Relaxed structures: Mn2GaAl2Ge

Biaxial strain was applied to Mn2GaAl2Ge in the (001) plane. Positive strain is tensile. Indices refer to the conventional cell of the ordered crystal (P4mm). The atoms and the rest of the lattice relaxed, so that the only stress is the imposed one.

Mn2GaAl2Ge (P4mm), -1.6% biaxial strain in the (001) plane, spin-polarized, relaxed in PBE (GPAW):
{"group": "P4mm", "cell": {"a": 3.811, "c": 6.08}, "sites": [["Al", "1a", 0, 0, 0.2949], ["Al", "1b", 0.5, 0.5, 0.7044], ["Ga", "1b", 0.5, 0.5, 0.2818], ["Ge", "1a", 0, 0, 0.7212], ["Mn", "2c", 0, 0.5, 0.9988]]}

Mn2GaAl2Ge (P4mm), -0.8% biaxial strain in the (001) plane, spin-polarized, relaxed in PBE (GPAW):
{"group": "P4mm", "cell": {"a": 3.842, "c": 6.056}, "sites": [["Al", "1a", 0, 0, 0.294], ["Al", "1b", 0.5, 0.5, 0.7055], ["Ga", "1b", 0.5, 0.5, 0.2813], ["Ge", "1a", 0, 0, 0.7217], ["Mn", "2c", 0, 0.5, 0.9988]]}

Mn2GaAl2Ge (P4mm), +0.8% biaxial strain in the (001) plane, spin-polarized, relaxed in PBE (GPAW):
{"group": "P4mm", "cell": {"a": 3.904, "c": 6.005}, "sites": [["Al", "1a", 0, 0, 0.2922], ["Al", "1b", 0.5, 0.5, 0.7076], ["Ga", "1b", 0.5, 0.5, 0.2804], ["Ge", "1a", 0, 0, 0.7226], ["Mn", "2c", 0, 0.5, 0.9987]]}

Mn2GaAl2Ge (P4mm), +1.6% biaxial strain in the (001) plane, spin-polarized, relaxed in PBE (GPAW):
{"group": "P4mm", "cell": {"a": 3.935, "c": 5.979}, "sites": [["Al", "1a", 0, 0, 0.2913], ["Al", "1b", 0.5, 0.5, 0.7086], ["Ga", "1b", 0.5, 0.5, 0.2799], ["Ge", "1a", 0, 0, 0.7231], ["Mn", "2c", 0, 0.5, 0.9986]]}

Mn2GaAl2Ge (P4mm), +1.6% biaxial strain in the (001) plane, other dimensions held, spin-polarized, relaxed in PBE (GPAW):
{"group": "P4mm", "cell": {"a": 3.935, "c": 6.031}, "sites": [["Al", "1a", 0, 0, 0.2914], ["Al", "1b", 0.5, 0.5, 0.7082], ["Ga", "1b", 0.5, 0.5, 0.28], ["Ge", "1a", 0, 0, 0.7231], ["Mn", "2c", 0, 0.5, 0.9987]]}
